In2SrCl2Br2 (C2/m)

This crystal was derived from In2PbCl2Br2 (C2/m) by replacing Pb by Sr.

Our DFT code relaxed the cell in rVV10, with our DFT code's soft PAW datasets, plane waves to 420 eV, Gaussian smearing of 0.02 eV. That geometry also served for the hybrid HSE06 (our DFT code) and the hybrid M08-HX (VASP).

Computing times, on virtual CPUs of a shared AMD EPYC server
Method | k-points | One run
rVV10 (our DFT code) | 6×4×6 | 49 s on 1 CPU
M08-HX (VASP) | 4×2×4 | not given
HSE06 (our DFT code) | 4×2×4 | 63 s on 1 CPU
One run is the wall time to compute the 7-atom cell from scratch, at fixed geometry with those k-points, plus any analysis of its bands, orbitals and charges, which differs between methods.

The M08-HX k-mesh misses a band edge, which was reached by a step of 0.09 eV along the rVV10 bands. The formation energy's elemental references include the Br2 molecule. M08-HX is a global hybrid meta-GGA of the Minnesota family, with many parameters that were fitted to molecules. M08-HX typically makes a semiconductor's gap 2.1 eV too wide. The geometry comes from the rVV10 functional, which tends to make lattice constants too large, by up to about 3%.

Band gap (eV): rVV10 gives 2.56, HSE06 gives 3.48, M08-HX gives 5.12
Formation energy (eV/atom): rVV10 gives −1.634
Volume per atom (Å³): rVV10 gives 33.32
Bulk modulus (GPa): rVV10 gives 21
Harmonic-mean electron mass (m_e): rVV10 gives 0.547
Shear modulus (GPa): rVV10 gives 4

In rVV10 the gap is nearly direct; the valence edge is mainly In s and Br p; the conduction edge is mainly In p. Local-orbital LDA in the program SIESTA disagrees on the volume per atom, giving 29.75 Å³. r2SCAN+rVV10 in our DFT code has no result, as its relaxation didn't settle in 14 steps. SCAN+rVV10 in the program VASP has no result, as its relaxation didn't settle in 14 steps.

At 0 K, rVV10 finds a vibration that is very soft or unstable.

The crystal is monoclinic, C2/m (No. 12), with a = 16.426 Å, b = 4.333 Å, c = 7.204 Å, β = 114.5°. Its sites are Cl 4i (0.4966, 0, 0.260); Br 4i (0.2033, 0, 0.211); In 4i (0.1474, 0, 0.635); Sr 2a (0, 0, 0). Sr has 2 Br at 3.04 and 4 Cl at 2.88 Å.